Relaxed structures: Ni4In3Sn3

In Ni4In3Sn3, every Ni atom was replaced by Co, Pd, Ag or Au. Each began in the structure of Ni4In3Sn3, and the atoms and the lattice relaxed within its symmetry.

Ni4In3Sn3 (P2/c), relaxed in r2SCAN:
{"group": "P2/c", "cell": {"a": 5.271, "b": 8.866, "c": 7.674, "beta": 90.2}, "sites": [["In", "2e", 0, 0.1226, 0.75], ["In", "4g", 0.3491, 0.1195, 0.4146], ["Ni", "4g", 0.1485, 0.1321, 0.0805], ["Ni", "4g", 0.155, 0.3849, 0.5851], ["Sn", "2e", 0, 0.3716, 0.25], ["Sn", "4g", 0.3488, 0.3698, 0.9183]]}

Ni4In3Sn3 (P2/c), relaxed in PBEsol:
{"group": "P2/c", "cell": {"a": 5.247, "b": 8.834, "c": 7.639, "beta": 90.25}, "sites": [["In", "2e", 0, 0.1227, 0.75], ["In", "4g", 0.3501, 0.1192, 0.4145], ["Ni", "4g", 0.1465, 0.1315, 0.0808], ["Ni", "4g", 0.152, 0.3837, 0.5852], ["Sn", "2e", 0, 0.3718, 0.25], ["Sn", "4g", 0.3503, 0.3696, 0.9187]]}

Ni4In3Sn3 (P2/c), relaxed in HSE06:
{"group": "P2/c", "cell": {"a": 5.246, "b": 8.865, "c": 7.668, "beta": 90.01}, "sites": [["In", "2e", 0, 0.378, 0.75], ["In", "4g", 0.3485, 0.3802, 0.085], ["Ni", "4g", 0.1498, 0.3666, 0.4197], ["Ni", "4g", 0.1545, 0.114, 0.9142], ["Sn", "2e", 0, 0.1288, 0.25], ["Sn", "4g", 0.349, 0.1298, 0.5818]]}

Co4In3Sn3 (P2/c), relaxed in PBEsol:
{"group": "P2/c", "cell": {"a": 5.241, "b": 8.684, "c": 7.506, "beta": 90.09}, "sites": [["Co", "4g", 0.1415, 0.1326, 0.081], ["Co", "4g", 0.1491, 0.3856, 0.5877], ["In", "2e", 0, 0.1226, 0.75], ["In", "4g", 0.3516, 0.1195, 0.4152], ["Sn", "2e", 0, 0.3711, 0.25], ["Sn", "4g", 0.3508, 0.37, 0.9186]]}

Co4In3Sn3 (P2/c), relaxed in HSE06:
{"group": "P2/c", "cell": {"a": 5.238, "b": 8.681, "c": 7.51, "beta": 90.05}, "sites": [["Co", "4g", 0.1426, 0.1352, 0.0795], ["Co", "4g", 0.1523, 0.3881, 0.5885], ["In", "2e", 0, 0.122, 0.75], ["In", "4g", 0.35, 0.1202, 0.4154], ["Sn", "2e", 0, 0.3707, 0.25], ["Sn", "4g", 0.3483, 0.3706, 0.918]]}

Pd4In3Sn3 (P2/c), relaxed in PBEsol:
{"group": "P2/c", "cell": {"a": 5.543, "b": 9.106, "c": 8.0, "beta": 90.6}, "sites": [["In", "2e", 0, 0.1243, 0.75], ["In", "4g", 0.3536, 0.1199, 0.4118], ["Pd", "4g", 0.1491, 0.1271, 0.0807], ["Pd", "4g", 0.1639, 0.3774, 0.58], ["Sn", "2e", 0, 0.3746, 0.25], ["Sn", "4g", 0.3471, 0.37, 0.9161]]}

Pd4In3Sn3 (P2/c), relaxed in HSE06:
{"group": "P2/c", "cell": {"a": 5.544, "b": 9.216, "c": 8.034, "beta": 90.58}, "sites": [["In", "2e", 0, 0.1234, 0.75], ["In", "4g", 0.3533, 0.1206, 0.4133], ["Pd", "4g", 0.1496, 0.1282, 0.0808], ["Pd", "4g", 0.1622, 0.3792, 0.5829], ["Sn", "2e", 0, 0.3734, 0.25], ["Sn", "4g", 0.3484, 0.3706, 0.918]]}

Ag4In3Sn3 (P2/c), relaxed in PBEsol:
{"group": "P2/c", "cell": {"a": 6.19, "b": 9.335, "c": 7.984, "beta": 90.54}, "sites": [["Ag", "4g", 0.1365, 0.111, 0.0933], ["Ag", "4g", 0.2218, 0.3708, 0.5724], ["In", "2e", 0, 0.1473, 0.75], ["In", "4g", 0.3676, 0.1161, 0.4119], ["Sn", "2e", 0, 0.3869, 0.25], ["Sn", "4g", 0.3231, 0.3607, 0.9241]]}

Ag4In3Sn3 (P2/c), relaxed in HSE06:
{"group": "P2/c", "cell": {"a": 6.232, "b": 9.507, "c": 8.116, "beta": 90.7}, "sites": [["Ag", "4g", 0.1297, 0.1122, 0.0942], ["Ag", "4g", 0.2281, 0.3707, 0.5694], ["In", "2e", 0, 0.1481, 0.75], ["In", "4g", 0.3731, 0.1165, 0.4123], ["Sn", "2e", 0, 0.3912, 0.25], ["Sn", "4g", 0.3156, 0.3598, 0.9218]]}

Au4In3Sn3 (P2/c), relaxed in PBEsol:
{"group": "P2/c", "cell": {"a": 6.58, "b": 8.976, "c": 7.907, "beta": 91.56}, "sites": [["Au", "4g", 0.199, 0.1206, 0.0822], ["Au", "4g", 0.2128, 0.3716, 0.5817], ["In", "2e", 0, 0.1266, 0.75], ["In", "4g", 0.3518, 0.1219, 0.4122], ["Sn", "2e", 0, 0.3754, 0.25], ["Sn", "4g", 0.3418, 0.3712, 0.9178]]}

Au4In3Sn3 (P2/c), relaxed in HSE06:
{"group": "P2/c", "cell": {"a": 6.628, "b": 9.065, "c": 8.003, "beta": 92.32}, "sites": [["Au", "4g", 0.2004, 0.1202, 0.0808], ["Au", "4g", 0.217, 0.3725, 0.5807], ["In", "2e", 0, 0.1271, 0.75], ["In", "4g", 0.3501, 0.1225, 0.4117], ["Sn", "2e", 0, 0.3763, 0.25], ["Sn", "4g", 0.339, 0.3705, 0.9167]]}

Ag4In3Sn3 (P2/c), held on the lattice of Ni4In3Sn3, relaxed in r2SCAN:
{"group": "P2/c", "cell": {"a": 5.271, "b": 8.867, "c": 7.674, "beta": 90.21}, "sites": [["Ag", "4g", 0.1617, 0.0954, 0.087], ["Ag", "4g", 0.1727, 0.4006, 0.5834], ["In", "2e", 0, 0.1474, 0.75], ["In", "4g", 0.3526, 0.1361, 0.4136], ["Sn", "2e", 0, 0.3531, 0.25], ["Sn", "4g", 0.3455, 0.3528, 0.9175]]}

Ag4In3Sn3 (P2/c), held on the lattice of Ni4In3Sn3, relaxed in PBEsol:
{"group": "P2/c", "cell": {"a": 5.247, "b": 8.834, "c": 7.639, "beta": 90.25}, "sites": [["Ag", "4g", 0.1576, 0.0985, 0.0871], ["Ag", "4g", 0.1699, 0.3969, 0.5839], ["In", "2e", 0, 0.1459, 0.75], ["In", "4g", 0.355, 0.1335, 0.4143], ["Sn", "2e", 0, 0.3556, 0.25], ["Sn", "4g", 0.3469, 0.3556, 0.9188]]}

Ag4In3Sn3 (P2/c), held on the lattice of Ni4In3Sn3, relaxed in HSE06:
{"group": "P2/c", "cell": {"a": 5.247, "b": 8.863, "c": 7.668, "beta": 90.01}, "sites": [["Ag", "4g", 0.16, 0.4043, 0.4131], ["Ag", "4g", 0.1712, 0.0993, 0.9166], ["In", "2e", 0, 0.3526, 0.75], ["In", "4g", 0.3535, 0.3639, 0.0865], ["Sn", "2e", 0, 0.1469, 0.25], ["Sn", "4g", 0.3464, 0.1474, 0.5827]]}
